Relaxed structures: CsH2PO4

One point defect at a time was put into CsH2PO4: H vacancy (1-fold site); O vacancy (site 1 of 3); Cs vacancy. The perfect cell has 32 atoms. Its lattice was held, and the atoms relaxed.

CsH2PO4 (P21/m), relaxed in PBEsol (VASP):
{"group": "P2_1/m", "cell": {"a": 4.874, "b": 6.26, "c": 7.814, "beta": 105.07}, "sites": [["Cs", "2e", 0.2208, 0.75, 0.2669], ["H", "2b", 0.5, 0, 0], ["H", "2e", 0.1789, 0.25, 0.3476], ["O", "2e", 0.0128, 0.75, 0.6161], ["O", "2e", 0.4645, 0.25, 0.3295], ["O", "4f", 0.3007, 0.546, 0.8788], ["P", "2e", 0.3009, 0.75, 0.7655]]}

CsH2PO4 (P21/m), relaxed in LDA (SIESTA):
{"group": "P2_1/m", "cell": {"a": 4.818, "b": 5.945, "c": 7.53, "beta": 103.86}, "sites": [["Cs", "2e", 0.2258, 0.75, 0.2624], ["H", "2b", 0.5, 0, 0], ["H", "2e", 0.1932, 0.25, 0.354], ["O", "2e", 0.0076, 0.75, 0.608], ["O", "2e", 0.4667, 0.25, 0.3375], ["O", "4f", 0.2929, 0.5358, 0.8789], ["P", "2e", 0.292, 0.75, 0.7608]]}

A neutral H vacancy (1-fold site) in CsH2PO4 (P21/m), 32-atom cell, spin-polarized, relaxed in PBEsol (VASP):
31
Lattice="4.872 6.2597 -0.1352 -4.872 6.2597 0.1352 -2.6319 0 7.6215" pbc="T T T"
H 2.316 3.17 0.095
H -2.556 6.22 0.23
O 1.752 5.967 0.79
O 1.752 9.682 0.79
O 1.693 3.417 0.956
O -3.179 5.972 1.091
P 1.975 4.764 1.72
P -2.897 4.625 1.855
Cs -0.524 1.565 1.994
Cs -0.507 7.825 2.055
O -1.54 4.633 2.532
O -1.54 11.017 2.532
H -0.111 4.726 2.626
H -0.111 10.923 2.626
O 0.903 4.801 2.87
O -3.969 4.589 3.005
O 1.351 7.825 4.572
O -3.686 7.825 4.711
H -2.509 1.565 4.92
O -1.084 1.565 5.049
O -1.064 7.825 5.161
Cs -2.161 4.918 5.558
Cs -2.161 10.732 5.558
P 0.313 7.825 5.753
P -4.617 7.825 5.96
O 0.646 6.552 6.61
O -4.226 2.838 6.745
O -4.425 6.55 6.794
O -4.425 9.099 6.794
H -0.052 6.282 7.432
H -4.924 3.107 7.567

A neutral H vacancy (1-fold site) in CsH2PO4 (P21/m), 32-atom cell, spin-polarized, relaxed in LDA (SIESTA):
31
Lattice="4.8134 5.9448 -0.2002 -4.8134 5.9448 0.2002 -2.7073 0 7.4294" pbc="T T T"
H 2.346 2.998 -0.036
H -2.468 5.919 0.164
O 1.616 3.223 0.83
O 1.672 5.77 0.79
O 1.672 9.091 0.79
O -3.198 5.694 1.03
P 1.891 4.513 1.663
Cs -0.524 1.486 1.932
P -2.922 4.404 1.863
Cs -0.579 7.431 1.975
O -1.55 4.426 2.515
O -1.55 10.436 2.515
H -0.201 4.483 2.587
H -0.201 10.379 2.587
O 0.844 4.527 2.823
O -3.969 4.39 3.023
O 1.293 7.431 4.39
O -3.578 7.431 4.619
H -2.483 1.486 4.803
O -1.121 1.486 4.872
O -1.12 7.431 4.865
Cs -2.176 4.609 5.451
P 0.235 7.431 5.548
Cs -2.176 10.253 5.451
P -4.578 7.431 5.804
O 0.501 6.16 6.413
O -4.312 2.757 6.614
O -4.395 6.158 6.66
O -4.395 8.703 6.66
H -0.248 5.969 7.295
H -5.061 2.948 7.495

A neutral O vacancy (site 1 of 3) in CsH2PO4 (P21/m), 32-atom cell, relaxed in PBEsol (VASP):
31
Lattice="4.872 6.2597 -0.1352 -4.872 6.2597 0.1352 -2.6319 0 7.6215" pbc="T T T"
H 2.352 3.139 0.016
H -2.52 6.251 0.151
O 1.743 3.363 0.92
O 1.803 5.918 0.876
O 1.803 9.731 0.876
O -3.129 6.026 1.055
P 2.035 4.67 1.742
P -2.837 4.72 1.877
Cs -0.537 1.565 1.973
Cs -0.418 7.825 2.022
O -1.477 4.77 2.547
O -1.477 10.879 2.547
H -0.042 4.692 2.662
H -0.042 10.958 2.662
O 0.972 4.64 2.909
O -3.9 4.749 3.044
O 1.359 7.825 4.613
O -1.074 1.565 4.937
H -3.588 7.825 4.934
H -2.468 1.565 4.951
O -1.091 7.825 5.183
Cs -2.097 4.818 5.613
Cs -2.097 10.831 5.613
P 0.293 7.825 5.758
P -4.647 7.825 5.878
O 0.62 6.551 6.628
O -4.441 6.538 6.703
O -4.441 9.111 6.703
O -4.252 2.839 6.763
H -0.043 6.274 7.454
H -4.915 3.115 7.589

A neutral O vacancy (site 1 of 3) in CsH2PO4 (P21/m), 32-atom cell, relaxed in LDA (SIESTA):
31
Lattice="4.8134 5.9448 -0.2002 -4.8134 5.9448 0.2002 -2.7073 0 7.4294" pbc="T T T"
H -2.406 5.939 0.125
H -2.406 8.923 0.125
O 1.713 3.152 0.828
O 1.701 5.701 0.839
O 1.701 9.161 0.839
O -3.101 5.765 1.028
P 1.957 4.436 1.684
Cs -0.548 1.486 1.884
P -2.857 4.481 1.884
Cs -0.495 7.431 1.977
O -1.485 4.494 2.541
O -1.485 10.368 2.541
H -0.132 4.432 2.618
H -0.132 10.43 2.618
O 0.913 4.373 2.853
O -3.9 4.545 3.054
O 1.264 7.431 4.412
H -2.502 1.486 4.822
O -1.117 1.486 4.789
H -3.53 7.431 4.772
O -1.195 7.431 4.946
Cs -2.118 4.516 5.498
P 0.184 7.431 5.549
Cs -2.118 10.346 5.498
P -4.597 7.431 5.736
O 0.485 6.16 6.424
O -4.329 2.757 6.624
O -4.372 6.148 6.571
O -4.372 8.713 6.571
H -0.228 5.949 7.282
H -5.041 2.968 7.482

A neutral Cs vacancy in CsH2PO4 (P21/m), 32-atom cell, spin-polarized, relaxed in PBEsol (VASP):
31
Lattice="4.872 6.2597 -0.1352 -4.872 6.2597 0.1352 -2.6319 0 7.6215" pbc="T T T"
H 2.279 9.42 -0.045
H -2.593 6.23 0.09
O 1.662 9.67 0.849
O 1.713 3.435 0.867
O 1.713 5.955 0.867
O -3.21 5.98 0.984
P 1.946 4.695 1.739
P -2.929 4.695 1.816
Cs -0.492 1.591 2.066
Cs -0.492 7.799 2.066
O -1.554 4.695 2.441
O -1.544 10.955 2.497
H -0.096 4.695 2.641
H -0.119 10.955 2.64
O 0.899 4.695 2.906
O -3.97 4.695 2.988
O 1.368 7.773 4.63
O -3.504 7.876 4.765
H -2.495 1.528 5.015
H -2.495 7.862 5.015
O -1.055 1.79 5.108
O -1.055 7.6 5.108
Cs -2.225 4.695 5.586
P 0.296 7.772 5.773
P -4.576 7.878 5.908
O -4.421 2.797 6.739
O 0.635 6.534 6.68
O -4.421 6.593 6.739
O -4.237 9.115 6.815
H -0.056 6.278 7.46
H -4.928 9.372 7.595

A neutral Cs vacancy in CsH2PO4 (P21/m), 32-atom cell, spin-polarized, relaxed in LDA (SIESTA):
31
Lattice="4.8134 5.9448 -0.2002 -4.8134 5.9448 0.2002 -2.7073 0 7.4294" pbc="T T T"
O 1.633 3.196 0.814
O 1.633 5.722 0.814
O 1.665 9.127 0.814
O -3.149 5.735 1.014
P 1.901 4.459 1.687
P -2.906 4.459 1.859
Cs -0.529 1.479 1.961
Cs -0.529 7.438 1.961
O -1.526 4.459 2.5
O -1.511 10.403 2.452
H -0.137 4.459 2.632
H -0.174 10.403 2.606
O 0.889 4.459 2.868
O -3.938 4.459 3.033
O 1.258 7.377 4.41
O -3.555 7.485 4.61
H -2.514 1.426 4.847
H -2.514 7.491 4.847
O -1.16 1.644 4.9
O -1.16 7.274 4.9
Cs -2.218 4.459 5.489
P 0.206 7.377 5.557
P -4.607 7.485 5.757
O 0.487 6.154 6.476
O -4.42 2.732 6.584
O -4.42 6.185 6.584
O -4.327 8.708 6.676
H -0.268 5.943 7.323
H -0.369 8.929 7.287
H -5.183 5.933 7.487
H -5.081 8.919 7.524
